U2SiGeO8 (I-4)

U2SiGeO8 was modelled from UGeO4 (I41/a) by replacing 50% of the Ge by Si in an ordered pattern.

Method
We optimised the atoms and lattice with plane-wave PBEsol in our DFT code, keeping the symmetry. For comparison we relaxed it with the machine-learned potential MACE-MPA-0.

Computing times, on virtual CPUs of a shared AMD EPYC server
Method | k-points | One run
PBEsol (our DFT code) | 7×7×7 | 2.4 min on 4 CPUs
r2SCAN (VASP) | 7×7×7 | not given
HISS (our DFT code) | 4×4×4 | 4.7 min on 8 CPUs
HSE06 (our DFT code) | 7×7×7 | 20 min on 16 CPUs
MACE-MPA-0 | n/a | under 1 s on 1 CPU
One run is the wall time to compute the 12-atom cell from scratch, at fixed geometry with those k-points, plus any analysis of its bands, orbitals and charges, which differs between methods.

PBEsol often misses the gap of magnetic compounds like this one. In compounds of U, Np and Pu the orbital moment opposes the spin and is usually the larger, so a spin moment doesn't compare with a measured moment. Spin-orbit coupling is strong in a 5f shell, and a method leaves it out unless its name or settings say otherwise. PBEsol: Without a Hubbard U, the 5f levels lie too near the Fermi level, and PBEsol's volumes for magnetic 5f compounds are typically 4 to 5% below the measured ones. Bulk U2SiGeO8 was computed with parallel spins. At its relaxed geometry under PBEsol, the lower of two antiparallel starts ends about 45 meV per magnetic atom higher, and no other order was tried.

Structure
The crystal is tetragonal (I-4). Its primitive cell in extended XYZ format, in Å:
12
Lattice="-5.0199 0 0 0 5.0199 0 2.51 -2.51 -5.5026" pbc="T T T"
O -1.184 0.774 -3.64
O -0.755 1.206 -0.862
O -4.265 3.814 -0.862
O 1.184 -0.774 -3.64
O -1.304 -1.755 -4.641
O -3.284 1.326 -1.862
O -1.736 3.694 -1.862
O 1.304 1.755 -4.641
Si 0 0 0
Ge -2.51 0 -2.751
U -2.51 2.51 0
U 0 2.51 -2.751

Properties
Formation energy (eV/atom): PBEsol gives −2.677, MACE-MPA-0 gives −2.826
Spin moment per atom (μB): PBEsol gives 0.33
Volume per atom (Å³): PBEsol gives 11.56, MACE-MPA-0 gives 11.91
Bulk modulus (GPa): MACE-MPA-0 gives 187

Stability
At 0 K, MACE-MPA-0 finds no imaginary vibration in a supercell of 48 atoms. Its PBEsol energy of mixing from UGeO4 and USiO4 in the I41/a structure is +6 meV/atom.